Relaxed structures: BaPbOsO6

One point defect at a time was put into BaPbOsO6: Pb interstitial; Xe interstitial. The perfect cell has 27 atoms. Its lattice was held, and the atoms relaxed.

BaPbOsO6 (P312), relaxed in HSE06 (VASP):
{"group": "P312", "cell": {"a": 5.662, "c": 5.488}, "sites": [["Ba", "1a", 0, 0, 0], ["O", "6l", 0.3976, 0.0585, 0.694], ["Os", "1f", "2/3", "1/3", 0.5], ["Pb", "1d", "1/3", "2/3", 0.5]]}

BaPbOsO6 (P312), relaxed in mBEEF (VASP):
{"group": "P312", "cell": {"a": 5.7, "c": 5.478}, "sites": [["Ba", "1a", 0, 0, 0], ["O", "6l", 0.4006, 0.06, 0.6953], ["Os", "1f", "2/3", "1/3", 0.5], ["Pb", "1d", "1/3", "2/3", 0.5]]}

A neutral Pb interstitial in BaPbOsO6 (P312), 27-atom cell, spin-polarized, relaxed in HSE06 (VASP):
{"group": "R3", "cell": {"a": 9.806, "c": 16.464}, "sites": [["Ba", "9b", 0.0341, 0.6968, 0.9854], ["O", "9b", 0.0446, 0.4996, 0.1061], ["O", "9b", 0.0774, 0.5331, 0.4554], ["O", "9b", 0.0823, 0.5059, 0.7654], ["O", "9b", 0.1481, 0.4576, 0.9115], ["O", "9b", 0.1762, 0.4408, 0.5797], ["O", "9b", 0.1948, 0.077, 0.5541], ["Os", "9b", 0.0012, 0.3295, 0.836], ["Pb", "3a", 0, 0, 0.1534], ["Pb", "3a", 0, 0, 0.4543], ["Pb", "3a", 0, 0, 0.6422], ["Pb", "3a", 0, 0, 0.8497]]}

A neutral Pb interstitial in BaPbOsO6 (P312), 27-atom cell, spin-polarized, relaxed in PBEsol (VASP):
{"group": "R3", "cell": {"a": 9.829, "c": 16.17}, "sites": [["Ba", "9b", 0.0457, 0.687, 0.9774], ["O", "9b", 0.0483, 0.5017, 0.1018], ["O", "9b", 0.0697, 0.5056, 0.7634], ["O", "9b", 0.0719, 0.5288, 0.4603], ["O", "9b", 0.1547, 0.4755, 0.9104], ["O", "9b", 0.1649, 0.4219, 0.5844], ["O", "9b", 0.1938, 0.0793, 0.5565], ["Os", "9b", 0.0004, 0.3308, 0.5045], ["Pb", "3a", 0, 0, 0.1436], ["Pb", "3a", 0, 0, 0.4533], ["Pb", "3a", 0, 0, 0.6494], ["Pb", "3a", 0, 0, 0.8579]]}

A neutral Pb interstitial in BaPbOsO6 (P312), 27-atom cell, spin-polarized, relaxed in r2SCAN (VASP):
{"group": "R3", "cell": {"a": 9.85, "c": 16.355}, "sites": [["Ba", "9b", 0.044, 0.6908, 0.9763], ["O", "9b", 0.0425, 0.4992, 0.1061], ["O", "9b", 0.065, 0.5285, 0.4605], ["O", "9b", 0.0681, 0.5039, 0.7636], ["O", "9b", 0.1508, 0.4764, 0.9104], ["O", "9b", 0.1644, 0.432, 0.5843], ["O", "9b", 0.1918, 0.0773, 0.556], ["Os", "9b", 0.0001, 0.3333, 0.5042], ["Pb", "3a", 0, 0, 0.1422], ["Pb", "3a", 0, 0, 0.4536], ["Pb", "3a", 0, 0, 0.6469], ["Pb", "3a", 0, 0, 0.854]]}

A neutral Pb interstitial in BaPbOsO6 (P312), 27-atom cell, spin-polarized, relaxed in mBEEF (VASP):
{"group": "R3", "cell": {"a": 9.872, "c": 16.435}, "sites": [["Ba", "9b", 0.0387, 0.6942, 0.6475], ["O", "9b", 0.0474, 0.4968, 0.7684], ["O", "9b", 0.0688, 0.5268, 0.1216], ["O", "9b", 0.0777, 0.5078, 0.4308], ["O", "9b", 0.1508, 0.4649, 0.5758], ["O", "9b", 0.1691, 0.4319, 0.2443], ["O", "9b", 0.1953, 0.0778, 0.2203], ["Os", "9b", 0.0008, 0.3349, 0.1682], ["Pb", "3a", 0, 0, 0.1201], ["Pb", "3a", 0, 0, 0.3086], ["Pb", "3a", 0, 0, 0.5144], ["Pb", "3a", 0, 0, 0.8149]]}

A neutral Xe interstitial in BaPbOsO6 (P312), 27-atom cell, relaxed in HSE06 (VASP):
{"group": "R3", "cell": {"a": 9.806, "c": 16.464}, "sites": [["Ba", "9b", 0.0087, 0.7113, 0.0227], ["O", "9b", 0.0065, 0.182, 0.0888], ["O", "9b", 0.0545, 0.4865, 0.0888], ["O", "9b", 0.1041, 0.2235, 0.7973], ["O", "9b", 0.1478, 0.3749, 0.5735], ["O", "9b", 0.1654, 0.4407, 0.9104], ["O", "9b", 0.1965, 0.7946, 0.183], ["Os", "9b", 0.0058, 0.3359, 0.8314], ["Pb", "3a", 0, 0, 0.1789], ["Pb", "3a", 0, 0, 0.4549], ["Pb", "3a", 0, 0, 0.87], ["Xe", "3a", 0, 0, 0.6491]]}

A neutral Xe interstitial in BaPbOsO6 (P312), 27-atom cell, relaxed in PBEsol (VASP):
{"group": "R3", "cell": {"a": 9.829, "c": 16.17}, "sites": [["Ba", "9b", 0.0097, 0.7116, 0.0237], ["O", "9b", 0.0042, 0.1816, 0.0873], ["O", "9b", 0.055, 0.4873, 0.0852], ["O", "9b", 0.1037, 0.2198, 0.7968], ["O", "9b", 0.1519, 0.376, 0.574], ["O", "9b", 0.1631, 0.4376, 0.913], ["O", "9b", 0.1985, 0.7928, 0.1835], ["Os", "9b", 0.0052, 0.3342, 0.8303], ["Pb", "3a", 0, 0, 0.1823], ["Pb", "3a", 0, 0, 0.4535], ["Pb", "3a", 0, 0, 0.8742], ["Xe", "3a", 0, 0, 0.6495]]}

A neutral Xe interstitial in BaPbOsO6 (P312), 27-atom cell, relaxed in r2SCAN (VASP):
{"group": "R3", "cell": {"a": 9.85, "c": 16.355}, "sites": [["Ba", "9b", 0.0114, 0.7108, 0.0219], ["O", "9b", 0.0027, 0.1805, 0.0875], ["O", "9b", 0.0538, 0.4847, 0.0864], ["O", "9b", 0.105, 0.2215, 0.7994], ["O", "9b", 0.1475, 0.3726, 0.5738], ["O", "9b", 0.1643, 0.442, 0.9123], ["O", "9b", 0.1961, 0.7935, 0.1822], ["Os", "9b", 0.0061, 0.3356, 0.8308], ["Pb", "3a", 0, 0, 0.1799], ["Pb", "3a", 0, 0, 0.4534], ["Pb", "3a", 0, 0, 0.8749], ["Xe", "3a", 0, 0, 0.6501]]}

A neutral Xe interstitial in BaPbOsO6 (P312), 27-atom cell, relaxed in mBEEF (VASP):
{"group": "R3", "cell": {"a": 9.872, "c": 16.435}, "sites": [["Ba", "9b", 0.0098, 0.7099, 0.692], ["O", "9b", 0.0081, 0.1852, 0.7589], ["O", "9b", 0.0565, 0.4854, 0.7579], ["O", "9b", 0.1028, 0.2233, 0.4678], ["O", "9b", 0.1482, 0.3745, 0.243], ["O", "9b", 0.1631, 0.4392, 0.581], ["O", "9b", 0.1989, 0.7947, 0.8552], ["Os", "9b", 0.0055, 0.3363, 0.5015], ["Pb", "3a", 0, 0, 0.126], ["Pb", "3a", 0, 0, 0.5396], ["Pb", "3a", 0, 0, 0.8497], ["Xe", "3a", 0, 0, 0.3203]]}
